Tetragonal Ge3SeTe2 from first principles

The starting structure is that of GeTe (Fm-3m), with 1/3 of the Te replaced by Se in one ordered arrangement.

VASP relaxed the cell in r2SCAN, with PBE PAW potentials (Ge_d, Se, Te), a 500 eV cutoff, Gaussian smearing of 0.1 eV. A copy was also relaxed with PBEsol (VASP) and the machine-learned potential SevenNet-0.

Computing times, on virtual CPUs of a shared AMD EPYC server
Method | k-points | One run
r2SCAN (VASP) | 9×9×9 | 4.8 min on 2 CPUs
PBEsol (VASP) | 9×9×9 | 3.3 min on 1 CPU
revTPSS (VASP) | 9×9×9 | 4 min on 4 CPUs
MGGAC (VASP) | 9×9×9 | 8 min on 1 CPU
HSE06 (VASP) | 5×5×5 | 21 min on 16 CPUs
HSEsol (VASP) | 5×5×5 | 11 min on 16 CPUs
G0W0@HSE06 (VASP) | 2×2×2 | 5.7 min on 8 CPUs
SevenNet-0 | n/a | under 1 s on 1 CPU
One run is the wall time to compute the 6-atom cell from scratch, at fixed geometry with those k-points, plus any analysis of its bands, orbitals and charges, which differs between methods.

A machine-learned potential finds that this structure, once disturbed, distorts and gains at least 31 meV per atom. Spin-orbit coupling is left out of the properties listed below, though the crystal holds Te. Optical values are for the mean permittivity over polarisations, from direct transitions, broadened by 0.1 eV or more, and lack excitons, local fields and phonons. They have a k-mesh of their own (14×14×14), which can leave them a few per cent off. The onset of absorption is not the band gap. In tests on known crystals, it was typically 23% too low in PBEsol and 8% too low in r2SCAN.

The crystal is tetragonal (I4/mmm). Its primitive cell in JSON:
{"lattice_angstrom": [[0.0, -4.149, 0.0], [-4.149, 0.0, 0.0], [2.0745, -2.0745, -8.7697]], "species": ["Ge", "Ge", "Ge", "Se", "Te", "Te"], "fractional": [[0.0, 0.0, 0.0], [0.3395, 0.6605, 0.321], [0.6605, 0.3395, 0.679], [0.5, 0.5, 0.0], [0.8325, 0.1675, 0.335], [0.1675, 0.8325, 0.665]]}

Property | r2SCAN | PBEsol | SevenNet-0
Band gap (eV) | 0.12 | 0.03 | n/a
Formation energy (eV/atom) | −0.023 | −0.115 | −0.133
Volume per atom (Å³) | 25.16 | 24.37 | 25.86
Onset of strong absorption (10 per μm), in eV | 0.60 | 0.55 | n/a

The r2SCAN gap is so narrow that the bands may be crossed or inverted. The hybrid HSE06 in the program VASP disagrees on the band gap, giving 0.37 eV. evGW@r2SCAN in the program VASP has no result, as it needs a gap in the underlying bands, and they have none.

The polar vibrations of monochalcogenides of Ge, Sn or Pb are sensitive to the pseudopotential, the basis and, with a narrow gap or none, the k-mesh. Under one functional, two programs can differ on them by tens of cm⁻¹, and even on whether the cell is stable, so a difference between methods needn't come from the functional. At 0 K, PBEsol finds it unstable, with imaginary vibration at the zone centre (down to 95i cm⁻¹).